Crystal record: RuAuB2 (P-6m2)

RuAuB2 was modelled from RuPtB2 (P-6m2; itself made from RhB by substitution) by replacing Pt by Au.

How was it computed?
We optimised the atoms and lattice with plane-wave PBE in VASP, keeping the symmetry. For comparison we relaxed it with the machine-learned potential PET-OMat-S and AM05 (Quantum ESPRESSO).

Computing times, on virtual CPUs of a shared server
Method | k-points | One run
PBE (VASP) | 11×11×8 | not given
AM05 (Quantum ESPRESSO) | 11×11×8 | 67 s on 1 CPU
rSCAN (VASP) | 11×11×8 | not given
PET-OMat-S | n/a | under 1 s on 1 CPU
One run is the wall time to compute the 4-atom cell from scratch, at fixed geometry with those k-points, plus any analysis of its bands, orbitals and charges, which differs between methods.

The density of states is a broadened average over interpolated bands, and can be 20% or more from the value at the Fermi level itself. The Fermi velocity is from interpolated bands, which at times puts it 10 to 20% too low.

Where are the atoms?
data_RuAuB2
_symmetry_space_group_name_H-M 'P-6m2'
_symmetry_Int_Tables_number 187
_cell_length_a 3.46
_cell_length_b 3.46
_cell_length_c 4.402
_cell_angle_alpha 90
_cell_angle_beta 90
_cell_angle_gamma 120
loop_
_atom_site_label
_atom_site_fract_x
_atom_site_fract_y
_atom_site_fract_z
B1 0 0 0.2987
Ru1 0.6667 0.3333 0.5
Au1 0.3333 0.6667 0

What is known of its stability?
At 0 K, PET-OMat-S finds no imaginary vibration in a supercell of 32 atoms. In PBE it is unstable against its elements.

What does the calculation predict?
Property | PBE | PET-OMat-S | AM05
Formation energy (eV/atom) | 0.286 | 0.277 | n/a
Volume per atom (Å³) | 11.41 | 11.35 | 10.92
Bulk modulus (GPa) | n/a | 205 | n/a
Density of states at E_F (states/eV per atom) | 0.46 | n/a | 0.48
Mean Fermi velocity (10⁵ m/s) | 3.5 | n/a | 3.3

It has no band gap in PBE.